Computed properties of La3As2S (P-3m1)

La3As2S was built from Sc3As2S (P-3m1) by replacing Sc by La.

How was it computed?
Our DFT code relaxed the cell in r2SCAN, with our DFT code's soft PAW datasets, plane waves to 500 eV, Gaussian smearing of 0.1 eV. A copy was also relaxed with the hybrid HSE06 (our DFT code).

Computing times, on virtual CPUs of a shared AMD EPYC server
Method | k-points | One run
r2SCAN (our DFT code) | 12×12×4 | 49 s on 1 CPU
revTPSS (VASP) | 12×12×4 | not given
mBEEF (VASP) | 12×12×4 | not given
HSE06 (our DFT code) | 10×10×3 | 48 s on 6 CPUs
One run is the wall time to compute the 6-atom cell from scratch, at fixed geometry with those k-points, plus any analysis of its bands, orbitals and charges, which differs between methods.

The formation energy's elemental references include the S8 molecule. The plasma energy is the unscreened one, from the bands' slopes on the Fermi surface, which was sampled on a fine grid of its own, and not on the k-mesh. It is not the plasmon's energy, which is shifted by transitions between bands. Among metals that have been measured, Drude fits to optical data mostly come within 10% of such values for simple and noble metals. They are up to about 40% lower for transition metals and their compounds, and lower still for strongly correlated ones. The mean over directions is a root mean square. The resistivity is only the part that phonons cause in a perfect, ordered crystal, by the Boltzmann equation with harmonic phonons and no thermal expansion. In tests, half of 74 compounds measured 1.1 to 2 times r2SCAN's value, or 1.2 to 2.1 times PBEsol's, in part from their defects. A quarter measured more, carbides often several times as much, and a few about a third less than was computed. The mean over directions is the inverse of the mean conductivity, and is near a polycrystal's value. HSE06 tends to make a metal's bands too wide and its moments too large, so a GGA is often nearer to measurement.

What does the calculation predict?
Formation energy (eV/atom): r2SCAN gives −2.075, HSE06 gives −2.027
Volume per atom (Å³): r2SCAN gives 28.37, HSE06 gives 28.07
Resistivity from phonons at 300 K (mean over directions), in μΩ cm: r2SCAN gives 25.0
Drude plasma energy (mean over directions), in eV: r2SCAN gives 3.60

It has no band gap in r2SCAN. It has none in HSE06 either. LDA in the program GPAW has no result, as it didn't converge within the allowed steps.

What is known of its stability?
At 0 K, r2SCAN finds no imaginary vibration in a supercell of 192 atoms.

Where are the atoms?
The crystal is trigonal (P-3m1). Its primitive cell in JSON:
{"lattice_angstrom": [[4.3239, 0.0, 0.0], [-2.162, 3.7446, 0.0], [0.0, 0.0, 10.5145]], "species": ["S", "La", "La", "La", "As", "As"], "fractional": [[0.0, 0.0, 0.5], [0.0, 0.0, 0.0], [0.3333, 0.6667, 0.3352], [0.6667, 0.3333, 0.6648], [0.3333, 0.6667, 0.8274], [0.6667, 0.3333, 0.1726]]}